Relaxed structures: Ag3SbTe4

In Ag3SbTe4, one Te atom in 12 (next to 4 Ag and 2 Sb) was replaced by As, Bi or Po. All runs used one cell of 24 atoms, in which the atoms and the lattice relaxed.

Ag3SbTe4 (C2/m), relaxed in r2SCAN+D3(BJ):
{"group": "C2/m", "cell": {"a": 11.698, "b": 8.363, "c": 4.279, "beta": 90.73}, "sites": [["Ag", "2a", 0, 0, 0], ["Ag", "4f", 0.25, 0.25, 0.5], ["Sb", "2b", 0, 0.5, 0], ["Te", "4h", 0, 0.2421, 0.5], ["Te", "4i", 0.2444, 0, 0.9275]]}

As substituting for Te (next to 4 Ag and 2 Sb) in Ag3SbTe4 (C2/m), 1 in 12, relaxed in r2SCAN:
24
Lattice="0 -8.4144 0 5.7913 4.2072 4.3191 -5.9792 -4.2072 8.5875" pbc="T T T"
Te -0.023 -6.416 2.099
Te 0.031 -2.052 2.211
Te 2.892 0.001 3.947
Sb -0.063 -4.154 4.302
Ag -0.063 -0.019 4.302
Te -3.017 -8.414 4.657
Te 2.925 -4.206 4.676
Ag -3.137 -10.516 6.431
Ag -3.025 -6.302 6.446
Te -0.156 -2.052 6.393
Ag 2.866 2.095 6.447
Te -0.102 -6.416 6.505
Ag 2.8 -2.112 6.476
Te -3.197 -4.185 8.218
Te 2.741 0.001 8.247
Ag -0.083 -8.372 8.671
Sb -0.172 -4.336 8.742
Te -2.907 -8.392 8.974
Ag -3.08 -10.509 10.746
Ag -2.967 -6.308 10.761
As -0.157 -6.227 10.755
Te -0.157 -1.995 10.755
Ag -0.23 -8.372 12.84
Sb -0.141 -4.336 12.769

As substituting for Te (next to 4 Ag and 2 Sb) in Ag3SbTe4 (C2/m), 1 in 12, relaxed in PBEsol:
24
Lattice="0 -8.2175 0 5.729 4.1087 4.2274 -5.9035 -4.1087 8.3899" pbc="T T T"
Te -0.036 -6.284 2.118
Ag 2.861 -6.153 2.115
Te 0.025 -1.964 2.065
Te 2.816 0.001 3.952
Sb -0.058 -4.057 4.206
Ag -0.058 -0.073 4.206
Te -2.932 -8.216 4.46
Te 2.908 -4.094 4.487
Ag -3.087 -10.253 6.292
Te -0.081 -6.284 6.293
Ag -2.977 -6.153 6.296
Te -0.142 -1.964 6.346
Ag 2.77 -2.049 6.332
Ag 2.843 2.059 6.307
Te -3.141 -4.073 8.11
Te 2.705 0.014 8.152
Ag -0.084 -8.146 8.485
Sb -0.156 -4.248 8.536
Te -2.878 -8.182 8.692
As -0.145 -6.219 10.514
Ag -2.933 -6.145 10.51
Te -0.145 -1.95 10.514
Ag -0.207 -8.146 12.544
Sb -0.135 -4.248 12.493

Bi substituting for Te (next to 4 Ag and 2 Sb) in Ag3SbTe4 (C2/m), 1 in 12, relaxed in r2SCAN:
24
Lattice="0 -8.4474 0 5.8213 4.2237 4.3606 -6.0228 -4.2237 8.6873" pbc="T T T"
Ag -0.005 -0.095 0.073
Te -0.014 -6.398 2.194
Te -0.057 -2.038 2.241
Ag 2.855 -2.092 2.258
Te 2.909 0.032 3.967
Sb -0.067 -4.261 4.349
Ag -0.067 -0.019 4.349
Te -3.043 -8.416 4.732
Te 2.946 -4.246 4.73
Ag -2.989 -2.092 6.441
Te -0.121 -6.398 6.505
Ag -3.062 -6.286 6.547
Ag 2.861 -2.093 6.482
Te -0.078 -2.038 6.458
Ag 2.826 -6.317 6.577
Te -3.225 -4.084 8.27
Te 2.741 -0.022 8.329
Ag -0.129 -0.095 8.625
Sb -0.158 -4.273 8.746
Te -2.932 -8.307 9.116
Ag -3.095 -10.51 10.839
Bi -0.168 -6.512 10.873
Te -0.168 -2.09 10.873
Sb -0.178 -4.273 13

Bi substituting for Te (next to 4 Ag and 2 Sb) in Ag3SbTe4 (C2/m), 1 in 12, relaxed in PBEsol:
24
Lattice="0 -8.2721 0 5.7541 4.1361 4.2859 -5.9455 -4.1361 8.5279" pbc="T T T"
Ag 0.003 -0.1 0.068
Te -0.021 -6.321 2.135
Te -0.064 -1.985 2.199
Ag 2.818 -2.031 2.212
Te 2.825 0.047 3.954
Sb -0.064 -4.198 4.271
Ag -0.064 -0.008 4.271
Te -2.953 -8.225 4.589
Te 2.929 -4.16 4.591
Ag -2.945 -2.031 6.33
Te -0.063 -1.985 6.343
Te -0.107 -6.321 6.407
Ag -3.012 -6.15 6.43
Ag 2.835 -2.051 6.368
Ag 2.791 -6.187 6.46
Te -3.167 -3.994 8.176
Te 2.697 -0.024 8.237
Sb -5.926 -8.308 8.5
Ag -0.131 -0.1 8.474
Sb -0.147 -4.171 8.57
Te -2.906 -8.13 8.894
Ag -3.061 -10.286 10.641
Bi -0.159 -6.415 10.678
Te -0.159 -1.994 10.678

Po substituting for Te (next to 4 Ag and 2 Sb) in Ag3SbTe4 (C2/m), 1 in 12, relaxed in r2SCAN:
24
Lattice="0 -8.4668 0 5.8131 4.2334 4.3632 -6.0302 -4.2334 8.714" pbc="T T T"
Sb -0.001 -4.214 0.014
Ag 0.009 -0.065 0.057
Te -0.026 -6.398 2.179
Te -0.053 -2.06 2.214
Ag 2.854 -2.11 2.207
Te 2.819 0.014 3.973
Ag -0.072 -8.454 4.359
Sb -0.072 -4.266 4.359
Te -2.964 -8.453 4.745
Te 2.936 -4.25 4.749
Te -0.118 -6.398 6.539
Ag -3.058 -6.334 6.546
Ag -2.999 -2.11 6.511
Te -0.092 -2.06 6.504
Ag 2.849 -2.115 6.518
Ag 2.819 -6.348 6.563
Te -3.164 -4.187 8.317
Te 2.733 -0.017 8.332
Sb -0.144 -4.214 8.704
Ag -0.154 -0.065 8.661
Te -3.011 -8.421 9.115
Ag -3.117 -10.567 10.886
Po -0.181 -6.441 10.898
Te -0.181 -2.067 10.898

Po substituting for Te (next to 4 Ag and 2 Sb) in Ag3SbTe4 (C2/m), 1 in 12, relaxed in PBEsol:
24
Lattice="0 -8.2805 0 5.7501 4.1402 4.2858 -5.9511 -4.1402 8.541" pbc="T T T"
Sb -0.004 -4.117 0.016
Ag 0.008 -0.062 0.052
Te -0.024 -6.303 2.127
Ag 2.818 -2.062 2.161
Te -0.057 -1.977 2.181
Te 2.769 0.013 3.963
Ag -0.067 -8.256 4.276
Sb -0.067 -4.172 4.276
Te -2.903 -8.267 4.588
Te 2.921 -4.157 4.598
Te -0.11 -6.303 6.424
Ag -3.015 -6.197 6.417
Ag 2.79 -6.212 6.437
Ag -2.952 -2.062 6.391
Ag 2.826 -2.072 6.4
Te -0.077 -1.977 6.37
Te -3.126 -4.103 8.22
Te 2.695 -0.017 8.239
Sb -0.13 -4.117 8.535
Ag -0.142 -0.062 8.499
Te -2.959 -8.243 8.872
Ag -3.07 -10.338 10.675
Po -0.168 -6.333 10.689
Te -0.168 -1.97 10.689

Po substituting for Te (next to 4 Ag and 2 Sb) in Ag3SbTe4 (C2/m), 1 in 12, relaxed in r2SCAN+D3(BJ):
24
Lattice="0 -8.3809 0 5.7906 4.1905 4.3138 -5.9924 -4.1905 8.596" pbc="T T T"
Sb 0 -4.168 0.016
Ag 0.008 -0.063 0.054
Te -0.025 -6.348 2.145
Ag 2.843 -2.086 2.178
Te -0.051 -2.031 2.19
Te 2.81 0.013 3.978
Ag -0.067 -8.363 4.303
Sb -0.067 -4.224 4.303
Te -2.945 -8.367 4.629
Te 2.926 -4.208 4.638
Ag -2.978 -2.086 6.428
Ag 2.843 -2.095 6.439
Te -0.084 -2.031 6.416
Ag -3.036 -6.27 6.46
Te -0.11 -6.348 6.462
Ag 2.813 -6.285 6.481
Te -3.135 -4.146 8.262
Te 2.73 -0.017 8.282
Sb -0.135 -4.168 8.591
Ag -0.142 -0.063 8.553
Te -2.992 -8.336 8.941
Ag -3.091 -10.46 10.743
Po -0.168 -6.388 10.758
Te -0.168 -2.03 10.758
